Computed properties of Co2O3 (R-3c)

Co2O3 was derived from Mn2O3 (C2/c) by replacing Mn by Co.

PBEsol: plane-wave DFT, gave the structure
HSE06: hybrid DFT, at the PBEsol geometry
MACE-MPA-0: machine-learned potential, relaxed for itself

Computing times, on virtual CPUs of a shared Intel Xeon (Granite Rapids) server
Method | k-points | One run
PBEsol | 8×8×8 | 71 s on 1 CPU
HSE06 | 4×4×4 | 3.6 min on 1 CPU
MACE-MPA-0 | n/a | under 1 s on 1 CPU
One run is the wall time to compute the 10-atom cell from scratch, at fixed geometry with those k-points, plus any analysis of its bands, orbitals and charges, which differs between methods.

The properties listed below are for a state with no moment on Co.

data_Co2O3
_symmetry_space_group_name_H-M 'R-3c'
_symmetry_Int_Tables_number 167
_cell_length_a 4.738
_cell_length_b 4.738
_cell_length_c 12.838
_cell_angle_alpha 90
_cell_angle_beta 90
_cell_angle_gamma 120
loop_
_atom_site_label
_atom_site_fract_x
_atom_site_fract_y
_atom_site_fract_z
O1 0 0.3024 0.25
Co1 0 0 0.1513

Co has 6 O at 1.87 to 1.91 Å.

Property | Method and value
Band gap (eV) | PBEsol gives 0.44, HSE06 gives 3.67
Formation energy (eV/atom) | PBEsol gives −1.141
Volume per atom (Å³) | PBEsol gives 8.32, MACE-MPA-0 gives 9.36
Bulk modulus (GPa) | MACE-MPA-0 gives 96
Highest TO phonon at Γ (cm⁻¹) | PBEsol gives 673, MACE-MPA-0 gives 334

In PBEsol the gap is indirect; the valence edge is mainly Co d; the conduction edge is mainly Co d.

At 0 K, PBEsol finds no imaginary vibration at the zone centre, though MACE-MPA-0 finds it unstable, with imaginary vibration at the zone centre (down to 182i cm⁻¹).